Computed properties of Sc2MoAl3 (R-3m)

The starting structure is a calculated one from the Alexandria database (agm005844697).

How was it computed?
Structure relaxed by r2SCAN in our DFT code. Relaxed separately: PBEsol (our DFT code).

Computing times, on virtual CPUs of a shared Intel Xeon server
Method | k-points | One run
r2SCAN (our DFT code) | 8×8×8 | 77 s on 1 CPU
PBEsol (our DFT code) | 8×8×8 | 39 s on 1 CPU
rMS-RPBEl (VASP) | 8×8×8 | not given
HSE06 (our DFT code) | 7×7×7 | 1.8 min on 4 CPUs
HSEsol+SOC (our DFT code) | 7×7×7 | 4.2 min on 12 CPUs
PBEsol+DMFT (w2dynamics) | 8×8×8 | not given
One run is the wall time to compute the 6-atom cell from scratch, at fixed geometry with those k-points, plus any analysis of its bands, orbitals and charges, which differs between methods. DMFT's k-points and times are for primitive cells, which can have fewer atoms, and one run covers its bands and all the iterations of its loop.

The plasma energy is the unscreened one, from the bands' slopes on the Fermi surface, which was sampled on a fine grid of its own, and not on the k-mesh. It is not the plasmon's energy, which is shifted by transitions between bands. Among metals that have been measured, Drude fits to optical data mostly come within 10% of such values for simple and noble metals. They are up to about 40% lower for transition metals and their compounds, and lower still for strongly correlated ones. The mean over directions is a root mean square. The resistivity is only the part that phonons cause in a perfect, ordered crystal, by the Boltzmann equation with harmonic phonons and no thermal expansion. In tests, half of 74 compounds measured 1.1 to 2 times r2SCAN's value, or 1.2 to 2.1 times PBEsol's, in part from their defects. A quarter measured more, carbides often several times as much, and a few about a third less than was computed. The mean over directions is the inverse of the mean conductivity, and is near a polycrystal's value.

Where are the atoms?
{"space_group": "R-3m (No. 166, hexagonal axes)", "abc_angstrom": [5.355, 5.355, 13.076], "angles": [90, 90, 120], "sites": [["Al", "9d", 0, 0.5, 0.5], ["Sc", "6c", 0, 0, 0.3706], ["Mo", "3a", 0, 0, 0]]}

What does the calculation predict?
Property | r2SCAN | PBEsol
Formation energy (eV/atom) | −0.467 | −0.412
Volume per atom (Å³) | 18.04 | 17.74
Resistivity from phonons at 300 K (mean over directions), in μΩ cm | 39.8 | 43.1
Drude plasma energy (mean over directions), in eV | 3.76 | 3.61

It has no band gap in r2SCAN, and the states at the Fermi level are mainly Sc d and Mo d. It has none in HSE06 or HSEsol+SOC either. Dynamical mean-field theory (PBEsol+DMFT in w2dynamics; U = 3.2 eV and J = 0.53 eV on Mo d) describes the paramagnet at 600 K. Such results depend on U and J. The paramagnet is a Fermi liquid. It has a mass enhancement of 1.1 and no large unscreened d moment.

What is known of its stability?
At 0 K, r2SCAN finds no imaginary vibration in a supercell of 48 atoms.